Relaxed structures: MgCd2Hg2S5

Hydrostatic pressure was applied to MgCd2Hg2S5. The atoms and the lattice relaxed at each pressure.

MgCd2Hg2S5 (R3m), relaxed in r2SCAN (VASP):
{"group": "R3m", "cell": {"a": 4.147, "c": 50.639}, "sites": [["Cd", "3a", 0, 0, 0.4003], ["Cd", "3a", 0, 0, 0.5982], ["Hg", "3a", 0, 0, 0.8022], ["Hg", "3a", 0, 0, 0.9996], ["Mg", "3a", 0, 0, 0.1995], ["S", "3a", 0, 0, 0.0503], ["S", "3a", 0, 0, 0.2478], ["S", "3a", 0, 0, 0.4507], ["S", "3a", 0, 0, 0.6485], ["S", "3a", 0, 0, 0.8529]]}

MgCd2Hg2S5 (R3m), at 2 GPa, relaxed in r2SCAN (VASP):
{"group": "R3m", "cell": {"a": 4.104, "c": 50.108}, "sites": [["Cd", "3a", 0, 0, 0.4004], ["Cd", "3a", 0, 0, 0.5981], ["Hg", "3a", 0, 0, 0.8023], ["Hg", "3a", 0, 0, 0.9996], ["Mg", "3a", 0, 0, 0.1994], ["S", "3a", 0, 0, 0.0503], ["S", "3a", 0, 0, 0.2477], ["S", "3a", 0, 0, 0.4507], ["S", "3a", 0, 0, 0.6484], ["S", "3a", 0, 0, 0.853]]}

MgCd2Hg2S5 (R3m), at 2 GPa, relaxed in PBEsol (VASP):
{"group": "R3m", "cell": {"a": 4.081, "c": 49.641}, "sites": [["Cd", "3a", 0, 0, 0.4003], ["Cd", "3a", 0, 0, 0.5982], ["Hg", "3a", 0, 0, 0.802], ["Hg", "3a", 0, 0, 0.9996], ["Mg", "3a", 0, 0, 0.1994], ["S", "3a", 0, 0, 0.0503], ["S", "3a", 0, 0, 0.2481], ["S", "3a", 0, 0, 0.4507], ["S", "3a", 0, 0, 0.6486], ["S", "3a", 0, 0, 0.8528]]}

MgCd2Hg2S5 (R3m), at 4 GPa, relaxed in r2SCAN (VASP):
{"group": "R3m", "cell": {"a": 4.067, "c": 49.645}, "sites": [["Cd", "3a", 0, 0, 0.402], ["Cd", "3a", 0, 0, 0.5996], ["Hg", "3a", 0, 0, 0.0004], ["Hg", "3a", 0, 0, 0.1975], ["Mg", "3a", 0, 0, 0.8007], ["S", "3a", 0, 0, 0.1468], ["S", "3a", 0, 0, 0.3517], ["S", "3a", 0, 0, 0.5492], ["S", "3a", 0, 0, 0.7524], ["S", "3a", 0, 0, 0.9497]]}

MgCd2Hg2S5 (R3m), at 4 GPa, relaxed in PBEsol (VASP):
{"group": "R3m", "cell": {"a": 4.046, "c": 49.145}, "sites": [["Cd", "3a", 0, 0, 0.4003], ["Cd", "3a", 0, 0, 0.5981], ["Hg", "3a", 0, 0, 0.8022], ["Hg", "3a", 0, 0, 0.9995], ["Mg", "3a", 0, 0, 0.1992], ["S", "3a", 0, 0, 0.0503], ["S", "3a", 0, 0, 0.248], ["S", "3a", 0, 0, 0.4508], ["S", "3a", 0, 0, 0.6485], ["S", "3a", 0, 0, 0.8531]]}

MgCd2Hg2S5 (R3m), at 6 GPa, relaxed in r2SCAN (VASP):
{"group": "R3m", "cell": {"a": 4.034, "c": 49.231}, "sites": [["Cd", "3a", 0, 0, 0.4005], ["Cd", "3a", 0, 0, 0.5979], ["Hg", "3a", 0, 0, 0.8026], ["Hg", "3a", 0, 0, 0.9996], ["Mg", "3a", 0, 0, 0.1992], ["S", "3a", 0, 0, 0.0503], ["S", "3a", 0, 0, 0.2475], ["S", "3a", 0, 0, 0.4508], ["S", "3a", 0, 0, 0.6482], ["S", "3a", 0, 0, 0.8534]]}

MgCd2Hg2S5 (R3m), at 6 GPa, relaxed in PBEsol (VASP):
{"group": "R3m", "cell": {"a": 4.015, "c": 48.693}, "sites": [["Cd", "3a", 0, 0, 0.4021], ["Cd", "3a", 0, 0, 0.5997], ["Hg", "3a", 0, 0, 0.0005], ["Hg", "3a", 0, 0, 0.1976], ["Mg", "3a", 0, 0, 0.8009], ["S", "3a", 0, 0, 0.1467], ["S", "3a", 0, 0, 0.3516], ["S", "3a", 0, 0, 0.5491], ["S", "3a", 0, 0, 0.7521], ["S", "3a", 0, 0, 0.9496]]}

MgCd2Hg2S5 (R3m), at 8 GPa, relaxed in r2SCAN (VASP):
{"group": "R3m", "cell": {"a": 4.005, "c": 48.849}, "sites": [["Cd", "3a", 0, 0, 0.4022], ["Cd", "3a", 0, 0, 0.5995], ["Hg", "3a", 0, 0, 0.0004], ["Hg", "3a", 0, 0, 0.1972], ["Mg", "3a", 0, 0, 0.8009], ["S", "3a", 0, 0, 0.1464], ["S", "3a", 0, 0, 0.3519], ["S", "3a", 0, 0, 0.5491], ["S", "3a", 0, 0, 0.7526], ["S", "3a", 0, 0, 0.9497]]}

MgCd2Hg2S5 (R3m), at 8 GPa, relaxed in PBEsol (VASP):
{"group": "R3m", "cell": {"a": 3.988, "c": 48.268}, "sites": [["Cd", "3a", 0, 0, 0.4003], ["Cd", "3a", 0, 0, 0.5977], ["Hg", "3a", 0, 0, 0.8025], ["Hg", "3a", 0, 0, 0.9994], ["Mg", "3a", 0, 0, 0.1989], ["S", "3a", 0, 0, 0.0504], ["S", "3a", 0, 0, 0.2478], ["S", "3a", 0, 0, 0.451], ["S", "3a", 0, 0, 0.6483], ["S", "3a", 0, 0, 0.8536]]}
